Crystal record: MnNiSe2S2 (Cm)

This crystal was derived from MnNiS4 (C2/m) by replacing 50% of the S by Se in an ordered pattern.

VASP relaxed the cell in rev-vdW-DF2, with PBE PAW potentials (S, Mn_pv, Ni, Se), a 500 eV cutoff, Gaussian smearing of 0.1 eV. That geometry also served for r2SCAN+rVV10 (VASP) and GAM (VASP).

Computing times, on virtual CPUs of a shared Intel Xeon server
Method | k-points | One run
rev-vdW-DF2 (VASP) | 11×7×11 | not given
GAM (VASP) | 11×7×11 | not given
r2SCAN+rVV10 (VASP) | 11×7×11 | not given
HSE06 (VASP) | 6×4×6 | not given
PBEsol+DMFT (w2dynamics) | 10×6×10 | 13 min on 8 CPUs
One run is the wall time to compute the 6-atom cell from scratch, at fixed geometry with those k-points, plus any analysis of its bands, orbitals and charges, which differs between methods. DMFT's k-points and times are for primitive cells, which can have fewer atoms, and one run covers its bands and all the iterations of its loop.

The formation energy's elemental references include antiferromagnetic fcc Mn and the S8 molecule. GAM is a nonseparable gradient functional of the Minnesota family, made for molecules, including those with transition metals. The density of states is a broadened average over interpolated bands, and can be 20% or more from the value at the Fermi level itself. The spins were started parallel, and another order may lie lower.

The crystal is monoclinic, Cm (No. 8), with a = 11.798 Å, b = 3.432 Å, c = 5.987 Å, β = 120.2°. Its sites are Se 2a (0.8716, 0, 0.203), 2a (0.3727, 0, 0.705); S 2a (0.1223, 0, 0.794), 2a (0.6188, 0, 0.284); Mn 2a (0.5100, 0, 0.510); Ni 2a (0.0046, 0, 0.004).

Property | Method and value
Formation energy (eV/atom) | rev-vdW-DF2 gives −0.444
Spin moment per atom (μB) | rev-vdW-DF2 gives 0.40, r2SCAN+rVV10 gives 0.44, GAM gives 0.46
Volume per atom (Å³) | rev-vdW-DF2 gives 17.47
Density of states within 0.4 eV of E_F (states/eV per atom) | rev-vdW-DF2 gives 0.51, r2SCAN+rVV10 gives 0.38, GAM gives 0.47

It has no band gap in rev-vdW-DF2, and the states at the Fermi level are mainly Mn d, Ni d and Se p. Dynamical mean-field theory (PBEsol+DMFT in w2dynamics; U = 6 eV and J = 0.76 eV on Mn d; U = 8.5 eV and J = 0.93 eV on Ni d; a static U of 3 eV on S p and 3 eV on Se p) describes the paramagnet at 600 K. Such results depend on U and J, and some true Mott insulators stay metals. The paramagnet is a bad metal, in which d electrons of Mn scatter too strongly to form quasiparticles, so it has no mass enhancement. It has unscreened d moments of up to 2.8 μB.